Relaxed structures: CrCo2Ni9

In CrCo2Ni9, one Cr atom in 4 was replaced by Sn or W. All runs used one cell of 48 atoms, in which the atoms and the lattice relaxed.

Sn substituting for Cr in CrCo2Ni9 (P4/mmm), 1 in 4, spin-polarized, relaxed in PBEsol:
{"group": "I4/mmm", "cell": {"a": 6.974, "c": 21.004}, "sites": [["Co", "4e", 0, 0, 0.1681], ["Co", "4e", 0, 0, 0.3318], ["Co", "8g", 0, 0.5, 0.1686], ["Cr", "2b", 0, 0, 0.5], ["Cr", "4c", 0, 0.5, 0], ["Ni", "8h", 0.2417, 0.2417, 0.5], ["Ni", "16m", 0.2491, 0.2491, 0.3322], ["Ni", "16n", 0, 0.2483, 0.4153], ["Ni", "16n", 0, 0.2496, 0.2498], ["Ni", "16n", 0, 0.2576, 0.0868], ["Sn", "2a", 0, 0, 0]]}

W substituting for Cr in CrCo2Ni9 (P4/mmm), 1 in 4, spin-polarized, relaxed in PBEsol:
{"group": "I4/mmm", "cell": {"a": 6.961, "c": 20.953}, "sites": [["Co", "4e", 0, 0, 0.1681], ["Co", "4e", 0, 0, 0.332], ["Co", "8g", 0, 0.5, 0.1687], ["Cr", "2b", 0, 0, 0.5], ["Cr", "4c", 0, 0.5, 0], ["Ni", "8h", 0.2484, 0.2484, 0.5], ["Ni", "16m", 0.2497, 0.2497, 0.3326], ["Ni", "16n", 0, 0.2495, 0.4159], ["Ni", "16n", 0, 0.2496, 0.25], ["Ni", "16n", 0, 0.2524, 0.0845], ["W", "2a", 0, 0, 0]]}
